Relaxed structures: Ti4NbCN4

Films of Ti4NbCN4 were cut with (001) or (110) faces. Each has the bulk's composition, and bare surfaces. Indices refer to the conventional cell of the ordered crystal (I4/mmm). The in-plane lattice was held at the bulk's, and all atoms relaxed.

Ti4NbCN4 (I4/mmm), relaxed in PBEsol:
{"group": "I4/mmm", "cell": {"a": 3.02, "c": 21.255}, "sites": [["C", "2b", 0, 0, 0.5], ["N", "4e", 0, 0, 0.1028], ["N", "4e", 0, 0, 0.2993], ["Nb", "2a", 0, 0, 0], ["Ti", "4e", 0, 0, 0.2011], ["Ti", "4e", 0, 0, 0.3981]]}

The (001) surface of Ti4NbCN4 (I4/mmm), 10.6 Å film, relaxed in r2SCAN:
10
Lattice="3.0397 0 0 0 3.0397 0 0 0 21.549" pbc="T T F"
N 0 0 6.437
Ti 1.52 1.52 6.594
Ti 0 0 8.591
N 1.52 1.52 8.575
C 0 0 10.775
Nb 1.52 1.52 10.775
Ti 0 0 12.958
N 1.52 1.52 12.974
Ti 1.52 1.52 14.955
N 0 0 15.112

The (001) surface of Ti4NbCN4 (I4/mmm), 10.6 Å film, relaxed in PBEsol:
10
Lattice="3.0197 0 0 0 3.0197 0 0 0 21.549" pbc="T T F"
N 0 0 6.46
Ti 1.51 1.51 6.624
Ti 0 0 8.605
N 1.51 1.51 8.596
C 0 0 10.775
Nb 1.51 1.51 10.775
Ti 0 0 12.944
N 1.51 1.51 12.953
Ti 1.51 1.51 14.925
N 0 0 15.089

The (110) surface of Ti4NbCN4 (I4/mmm), 8.5 Å film, relaxed in r2SCAN:
40
Lattice="4.2988 0 0 -2.1494 10.7042 0 0 0 19.4059" pbc="T T F"
C 0 0 6.289
Nb 2.149 0 6.532
N 2.149 2.216 6.503
N 0 4.304 6.5
N 2.149 6.4 6.5
N 0 8.488 6.503
Ti 0 2.176 6.635
Ti 2.149 8.529 6.635
Ti 2.149 4.297 6.668
Ti 0 6.407 6.668
C 2.149 0 8.538
N 0 2.206 8.599
N 2.149 4.269 8.605
N 0 6.435 8.605
N 2.149 8.498 8.599
Nb 0 0 8.674
Ti 2.149 2.152 8.697
Ti 0 4.317 8.706
Ti 2.149 6.387 8.706
Ti 0 8.552 8.697
Nb 2.149 0 10.731
Ti 0 2.152 10.709
Ti 2.149 4.317 10.7
Ti 0 6.387 10.7
Ti 2.149 8.552 10.709
N 2.149 2.206 10.807
N 0 4.269 10.801
N 2.149 6.435 10.801
N 0 8.498 10.807
C 0 0 10.868
Ti 0 4.297 12.737
Ti 2.149 6.407 12.737
Ti 2.149 2.176 12.771
Ti 0 8.529 12.771
Nb 0 0 12.873
N 0 2.216 12.903
N 2.149 4.304 12.906
N 0 6.4 12.906
N 2.149 8.488 12.903
C 2.149 0 13.117

The (110) surface of Ti4NbCN4 (I4/mmm), 8.5 Å film, relaxed in PBEsol:
40
Lattice="4.2704 0 0 -2.1352 10.6278 0 0 0 19.4059" pbc="T T F"
C 0 0 6.317
N 2.135 2.195 6.513
N 0 4.273 6.514
N 2.135 6.355 6.514
N 0 8.432 6.513
Nb 2.135 0 6.55
Ti 0 2.164 6.653
Ti 2.135 4.266 6.686
Ti 0 6.361 6.686
Ti 2.135 8.464 6.653
C 2.135 0 8.555
N 0 2.185 8.61
N 2.135 4.242 8.617
N 0 6.386 8.617
N 2.135 8.443 8.61
Nb 0 0 8.67
Ti 2.135 2.143 8.7
Ti 0 4.281 8.707
Ti 2.135 6.347 8.707
Ti 0 8.485 8.7
Nb 2.135 0 10.736
Ti 0 2.143 10.706
Ti 2.135 4.281 10.699
Ti 0 6.347 10.699
Ti 2.135 8.485 10.706
N 2.135 2.185 10.795
N 0 4.242 10.789
N 2.135 6.386 10.789
N 0 8.443 10.795
C 0 0 10.851
Ti 0 4.266 12.72
Ti 2.135 6.361 12.72
Ti 2.135 2.164 12.753
Ti 0 8.464 12.753
Nb 0 0 12.856
N 0 2.195 12.892
N 2.135 4.273 12.892
N 0 6.355 12.892
N 2.135 8.432 12.892
C 2.135 0 13.088
